Relaxed structures: NiAs2

The amount of Al in NiAs2 was varied, by putting it in place of one Ni atom in cells of 24 and 12 atoms. In each cell the atoms and the lattice relaxed.

NiAs2 (Pnnm), relaxed in PBEsol (Quantum ESPRESSO):
{"group": "Pnnm", "cell": {"a": 4.726, "b": 5.761, "c": 3.538}, "sites": [["As", "4g", 0.2065, 0.3678, 0], ["Ni", "2a", 0, 0, 0]]}

NiAs2 (Pnnm), relaxed in MS2 (VASP):
{"group": "Pnnm", "cell": {"a": 4.711, "b": 5.738, "c": 3.526}, "sites": [["As", "4g", 0.2059, 0.3691, 0], ["Ni", "2a", 0, 0, 0]]}

Al substituting for Ni in NiAs2 (Pnnm), 12.5% Al, relaxed in PBEsol (Quantum ESPRESSO):
{"group": "C2/m", "cell": {"a": 9.532, "b": 14.288, "c": 7.509, "beta": 129.2}, "sites": [["Al", "2d", 0, 0.5, 0.5], ["As", "4i", 0.0773, 0, 0.8657], ["As", "4i", 0.0871, 0.5, 0.8913], ["As", "8j", 0.0817, 0.2502, 0.8679], ["As", "8j", 0.2123, 0.1256, 0.6314], ["As", "8j", 0.2214, 0.3673, 0.6376], ["Ni", "2c", 0, 0, 0.5], ["Ni", "4g", 0, 0.1275, 0], ["Ni", "4g", 0, 0.3725, 0], ["Ni", "4h", 0, 0.2482, 0.5]]}

Al substituting for Ni in NiAs2 (Pnnm), 25% Al, relaxed in PBEsol (Quantum ESPRESSO):
{"group": "C2/m", "cell": {"a": 9.571, "b": 7.24, "c": 7.564, "beta": 128.91}, "sites": [["Al", "2d", 0, 0.5, 0.5], ["As", "4i", 0.0746, 0, 0.8645], ["As", "4i", 0.0921, 0.5, 0.894], ["As", "8j", 0.221, 0.2356, 0.6376], ["Ni", "2c", 0, 0, 0.5], ["Ni", "4g", 0, 0.2525, 0]]}

Al substituting for Ni in NiAs2 (Pnnm), 25% Al, relaxed in MS2 (VASP):
{"group": "C2/m", "cell": {"a": 9.613, "b": 7.149, "c": 7.576, "beta": 129.14}, "sites": [["Al", "2d", 0, 0.5, 0.5], ["As", "4i", 0.0775, 0, 0.8654], ["As", "4i", 0.0926, 0.5, 0.8936], ["As", "8j", 0.2217, 0.2365, 0.636], ["Ni", "2c", 0, 0, 0.5], ["Ni", "4g", 0, 0.2528, 0]]}
